Crystal record: Cs4PdPtTe4 (C2/m)

This crystal was derived from Cs2PdTe2 (Immm) by replacing 50% of the Pd by Pt in an ordered pattern.

r2SCAN: meta-GGA DFT (VASP), gave the structure
HSE06: hybrid DFT (VASP), relaxed for itself
PBEsol: plane-wave DFT (VASP), relaxed for itself
PET-OMAD-S: machine-learned potential, relaxed for itself

Computing times, on virtual CPUs of a shared Intel Xeon server
Method | k-points | One run
r2SCAN (VASP) | 4×4×4 | not given
r2SCAN (GPAW) | 4×4×4 | 5.2 min on 8 CPUs
PBEsol (VASP) | 4×4×4 | not given
TPSS (VASP) | 4×4×4 | not given
TM (VASP) | 4×4×4 | not given
HSE06 (VASP) | 2×2×2 | not given
DD-RSH-CAM (VASP) | 2×2×2 | not given
PET-OMAD-S | n/a | under 1 s on 1 CPU
One run is the wall time to compute the 10-atom cell from scratch, at fixed geometry with those k-points, plus any analysis of its bands, orbitals and charges, which differs between methods. One run of DD-RSH-CAM (VASP) leaves out the run for its permittivity. Semilocal runs correct the energies, forces and stresses of HSE06 (VASP) for a coarse k-mesh, and a single run's time leaves them out.

Spin-orbit coupling is left out of the properties listed below, though the crystal holds Pt and Te. The HSE06 k-mesh is coarse, which can put its gap about 0.05 eV off.

Property | r2SCAN | HSE06 | PBEsol | PET-OMAD-S
Band gap (eV) | 0.90 | 1.39 | 0.66 | n/a
Formation energy (eV/atom) | −0.984 | −0.987 | −0.818 | −0.800
Volume per atom (Å³) | 38.96 | 38.94 | 37.08 | 37.04
Bulk modulus (GPa) | n/a | n/a | n/a | 22
Harmonic-mean electron mass (m_e) | 0.715 | n/a | 0.734 | n/a
Harmonic-mean hole mass (m_e) | 1.23 | n/a | 1.02 | n/a

In r2SCAN the gap is indirect; the valence edge is mainly Te p, Pt d and Pd d; the conduction edge is mainly Pd d and Te p. Local-orbital BLYP in the program SIESTA disagrees on the volume per atom, giving 42.88 Å³.

At 0 K, PBEsol finds almost no stiffness against one strain.

The crystal is monoclinic (C2/m). Its primitive cell in fractional coordinates:
a, b, c = 7.349, 7.349, 8.145 Å; α, β, γ = 106.01°, 106.01°, 70.16°
Pt 0 0 0.75
Pd 0 0 0.25
Te 0.204 0.7947 0.5003
Te 0.2053 0.796 0.9997
Te 0.7947 0.204 0.5003
Te 0.796 0.2053 0.9997
Cs 0.6982 0.6982 0.8474
Cs 0.6975 0.6975 0.3497
Cs 0.3018 0.3018 0.6526
Cs 0.3025 0.3025 0.1503